Relaxed structures: ScTaH2

Biaxial strain was applied to ScTaH2 in the (001) plane. Positive strain is tensile. Indices refer to the conventional cell of the ordered crystal (Pmmm). On the tetragonal axes of the simpler crystal in which Sc and Ta aren't told apart, (001) is of the type {001}. The atoms and the rest of the lattice relaxed, so that the only stress is the imposed one.

ScTaH2 (Pmmm), -1.5% biaxial strain in the (001) plane, relaxed in PBEsol (VASP):
{"group": "Pmmm", "cell": {"a": 2.975, "b": 2.979, "c": 4.949}, "sites": [["H", "2t", 0.5, 0.5, 0.2629], ["Sc", "1b", 0.5, 0, 0], ["Ta", "1g", 0, 0.5, 0.5]]}

ScTaH2 (Pmmm), -0.75% biaxial strain in the (001) plane, relaxed in PBEsol (VASP):
{"group": "Pmmm", "cell": {"a": 2.998, "b": 3.001, "c": 4.919}, "sites": [["H", "2t", 0.5, 0.5, 0.2634], ["Sc", "1b", 0.5, 0, 0], ["Ta", "1g", 0, 0.5, 0.5]]}

ScTaH2 (Pmmm), +0.75% biaxial strain in the (001) plane, relaxed in PBEsol (VASP):
{"group": "Pmmm", "cell": {"a": 3.043, "b": 3.047, "c": 4.857}, "sites": [["H", "2t", 0.5, 0.5, 0.2643], ["Sc", "1b", 0.5, 0, 0], ["Ta", "1g", 0, 0.5, 0.5]]}

ScTaH2 (Pmmm), +1.5% biaxial strain in the (001) plane, relaxed in PBEsol (VASP):
{"group": "Pmmm", "cell": {"a": 3.066, "b": 3.069, "c": 4.824}, "sites": [["H", "2t", 0.5, 0.5, 0.2647], ["Sc", "1b", 0.5, 0, 0], ["Ta", "1g", 0, 0.5, 0.5]]}

ScTaH2 (Pmmm), +1.5% biaxial strain in the (001) plane, other dimensions held, relaxed in PBEsol (VASP):
{"group": "Pmmm", "cell": {"a": 3.066, "b": 3.069, "c": 4.888}, "sites": [["H", "2t", 0.5, 0.5, 0.2653], ["Sc", "1b", 0.5, 0, 0], ["Ta", "1g", 0, 0.5, 0.5]]}
